Computed properties of ScHfO (P4/nmm)

ScHfO was built from ScTiO (P4/nmm) by replacing Ti by Hf.

The DFT code relaxed the cell in r2SCAN, with the DFT code's soft PAW datasets, plane waves to 500 eV, Gaussian smearing of 0.1 eV. A copy was also relaxed with the hybrid HSE06.

Computing times, on virtual CPUs of a shared AMD EPYC server
Method | k-points | One run
r2SCAN | 13×13×5 | 32 s on 1 CPU
r2SCAN+rVV10 | 13×13×5 | 27 s on 1 CPU
HSE06 | 11×11×4 | 35 s on 6 CPUs
One run is the wall time to compute the 6-atom cell from scratch, at fixed geometry with those k-points, plus any analysis of its bands, orbitals and charges, which differs between methods.

The plasma energy is the unscreened one, from the bands' slopes on the Fermi surface, which was sampled on a fine grid of its own, and not on the k-mesh. It is not the plasmon's energy, which is shifted by transitions between bands. Among metals that have been measured, Drude fits to optical data mostly come within 10% of such values for simple and noble metals. They are up to about 40% lower for transition metals and their compounds, and lower still for strongly correlated ones. The mean over directions is a root mean square. Spin-orbit coupling can matter with Hf: in tests on metals with 5d elements, it lowered the plasma energy by 5% typically and 17% at most. The resistivity is only the part that phonons cause in a perfect, ordered crystal, by the Boltzmann equation with harmonic phonons and no thermal expansion. In tests, half of 74 compounds measured 1.1 to 2 times r2SCAN's value, or 1.2 to 2.1 times PBEsol's, in part from their defects. A quarter measured more, carbides often several times as much, and a few about a third less than was computed. Oxides are less sure: in IrO₂, both functionals give only about a quarter of a clean crystal's value. Spin-orbit coupling is left out, and can matter with Hf: in tests with Ta, W, Re, Ir and Pt, leaving it out put the resistivity 4 to 36% low. With a mean free path under about 3 nm a real metal's resistivity begins to saturate. That is left out, and may be why PBEsol puts titanium's and vanadium's about 25% high. Vanadium's is 60% high in r2SCAN, which makes its coupling too strong. The mean over directions is the inverse of the mean conductivity, and is near a polycrystal's value. HSE06 tends to make a metal's bands too wide and its moments too large, so a GGA is often nearer to measurement.

The crystal is tetragonal, P4/nmm (No. 129, origin choice 1), with a = 3.135 Å, c = 9.083 Å. Its sites are O 2c (0, 1/2, 0.110); Sc 2c (1/2, 0, 0.133); Hf 2c (0, 1/2, 0.382).

Property | r2SCAN | HSE06
Formation energy (eV/atom) | −2.072 | −1.937
Volume per atom (Å³) | 14.88 | 14.96
Resistivity from phonons at 300 K (mean over directions), in μΩ cm | 81.6 | n/a
Drude plasma energy (mean over directions), in eV | 3.58 | n/a

It has no band gap in r2SCAN, and the states at the Fermi level are mainly Hf d and Sc d. It has none in HSE06 either. PBEsol in a DFT program disagrees on the resistivity from phonons at 300 K (mean over directions), giving 46.3 μΩ cm.

At 0 K, r2SCAN finds no imaginary vibration in a supercell of 192 atoms.